Crystal record: NiIn2O4 (Imma)

This crystal was built from NiGa2O4 (Imma) by replacing Ga by In.

How was it computed?
We optimised the atoms and lattice with plane-wave PBEsol in VASP, keeping the symmetry. We then ran LDA+U (GPAW; U = 6.2 eV on Ni 3d) and r2SCAN (VASP) on the result.

Computing times, on virtual CPUs of a shared Intel Xeon server
Method | k-points | One run
PBEsol (VASP) | 8×8×8 | not given
LDA+U (GPAW) | 8×8×8 | 13 min on 8 CPUs
r2SCAN (VASP) | 8×8×8 | not given
mTASK (VASP) | 8×8×8 | not given
HSE06 (VASP) | 4×4×4 | not given
PBEsol+DMFT (w2dynamics) | 8×8×8 | not given
One run is the wall time to compute the 14-atom cell from scratch, at fixed geometry with those k-points, plus any analysis of its bands, orbitals and charges, which differs between methods. DMFT's k-points and times are for primitive cells, which can have fewer atoms, and one run covers its bands and all the iterations of its loop.

Optical values are for the mean permittivity over polarisations, from direct transitions, broadened by 0.1 eV or more, and lack excitons, local fields and phonons. They have a k-mesh of their own, which can leave them a few per cent off. The onset of absorption is not the band gap. In tests on known crystals, it was typically 23% too low in PBEsol and 8% too low in r2SCAN. Where d or f shells are partly filled, semilocal DFT can put their empty levels several eV too low, or make an insulator a metal, and the spectrum is then far off. Bulk NiIn2O4 was computed with parallel spins. At its relaxed geometry under PBEsol, one antiparallel start ends within 15 meV per magnetic atom, so the true order is left open.

What does the calculation predict?
Property | PBEsol | LDA+U | r2SCAN
Band gap (eV) | 0.00 | 0.43 | 0.36
Formation energy (eV/atom) | −1.331 | n/a | n/a
Spin moment per atom (μB) | 0.28 | 0.29 | 0.29
Volume per atom (Å³) | 12.35 | n/a | n/a
Onset of strong absorption (10 per μm), in eV | n/a | n/a | 2.61

It has no band gap in PBEsol, and the states at the Fermi level are mainly Ni d and O p. Dynamical mean-field theory (PBEsol+DMFT in w2dynamics; U = 8.9 eV and J = 0.93 eV on Ni d; a static U of 8 eV on O p) describes the paramagnet at 600 K. Such results depend on U and J, and a gap is typically 0.6 eV off. The paramagnet is an insulator, whose gap is set by a wide band with few states. It has a gap of about 1.9 eV and unscreened d moments of up to 1.9 μB.

What is known of its stability?
At 0 K, the machine-learned potential MACE-MPA-0 finds no imaginary vibration at the zone centre.

Where are the atoms?
The crystal is orthorhombic (Imma). Its primitive cell in POSCAR format:
NiIn2O4
1.0
-3.1017 3.1739 4.391
3.1017 -3.1739 4.391
3.1017 3.1739 -4.391
O Ni In
8 2 4
Direct
0.7753 0.2453 0.53
0.2247 0.7547 0.47
0.2152 0.2453 0.97
0.7848 0.7547 0.03
0.7653 0.2508 0.9855
0.2347 0.7492 0.0145
0.7653 0.7797 0.5145
0.2347 0.2203 0.4855
0 0.5 0
0 0 0.5
0.5 0 0.5
0 0 0
0.379 0.629 0.75
0.621 0.371 0.25